Relaxed structures: Ge5Si

In Ge5Si, every Si atom was replaced by C or Sn. Each began in the structure of Ge5Si, and the atoms and the lattice relaxed within its symmetry.

Ge5Si (Imm2), relaxed in r2SCAN (our DFT code):
{"group": "Imm2", "cell": {"a": 3.981, "b": 11.943, "c": 5.63}, "sites": [["Ge", "2b", 0, 0.5, 0.7427], ["Ge", "4d", 0, 0.1641, 0.7536], ["Ge", "4d", 0, 0.3338, 0], ["Si", "2a", 0, 0, 0.0001]]}

Ge5Si (Imm2), relaxed in HSE06 (our DFT code):
{"group": "Imm2", "cell": {"a": 3.988, "b": 11.962, "c": 5.639}, "sites": [["Ge", "2b", 0, 0.5, 0.7425], ["Ge", "4d", 0, 0.1641, 0.7537], ["Ge", "4d", 0, 0.3338, 0], ["Si", "2a", 0, 0, 0.0001]]}

Ge5Si (Imm2), relaxed in rev-vdW-DF2 (CP2K):
{"group": "Imm2", "cell": {"a": 4.048, "b": 12.143, "c": 5.725}, "sites": [["Ge", "2b", 0, 0.5, 0.2589], ["Ge", "4d", 0, 0.1635, 0.2456], ["Ge", "4d", 0, 0.3339, 0], ["Si", "2a", 0, 0, 0]]}

Ge5C (Imm2), relaxed in r2SCAN (our DFT code):
{"group": "Imm2", "cell": {"a": 3.74, "b": 11.266, "c": 5.323}, "sites": [["C", "2a", 0, 0, 0.0047], ["Ge", "2b", 0, 0.5, 0.3027], ["Ge", "4d", 0, 0.1451, 0.2201], ["Ge", "4d", 0, 0.3361, 0.0012]]}

Ge5C (Imm2), relaxed in PBEsol (our DFT code):
{"group": "Imm2", "cell": {"a": 3.728, "b": 11.252, "c": 5.324}, "sites": [["C", "2a", 0, 0, 0.0029], ["Ge", "2b", 0, 0.5, 0.3055], ["Ge", "4d", 0, 0.1446, 0.2185], ["Ge", "4d", 0, 0.3363, 0.0023]]}

Ge5C (Imm2), relaxed in HSE06 (our DFT code):
{"group": "Imm2", "cell": {"a": 3.734, "b": 11.27, "c": 5.324}, "sites": [["C", "2a", 0, 0, 0.996], ["Ge", "2b", 0, 0.5, 0.6965], ["Ge", "4d", 0, 0.1446, 0.7802], ["Ge", "4d", 0, 0.336, 0.9986]]}

Ge5Sn (Imm2), relaxed in r2SCAN (our DFT code):
{"group": "Imm2", "cell": {"a": 4.117, "b": 12.355, "c": 5.835}, "sites": [["Ge", "2b", 0, 0.5, 0.7748], ["Ge", "4d", 0, 0.1749, 0.7381], ["Ge", "4d", 0, 0.3315, 0.9995], ["Sn", "2a", 0, 0, 0.0001]]}

Ge5Sn (Imm2), relaxed in HSE06 (our DFT code):
{"group": "Imm2", "cell": {"a": 4.121, "b": 12.367, "c": 5.84}, "sites": [["Ge", "2b", 0, 0.5, 0.7741], ["Ge", "4d", 0, 0.1747, 0.7384], ["Ge", "4d", 0, 0.3315, 0.9995], ["Sn", "2a", 0, 0, 0.0001]]}

Ge5Sn (Imm2), relaxed in rev-vdW-DF2 (CP2K):
{"group": "Imm2", "cell": {"a": 4.2, "b": 12.599, "c": 5.951}, "sites": [["Ge", "2b", 0, 0.5, 0.7742], ["Ge", "4d", 0, 0.1748, 0.7384], ["Ge", "4d", 0, 0.3315, 0.9994], ["Sn", "2a", 0, 0, 0.0002]]}
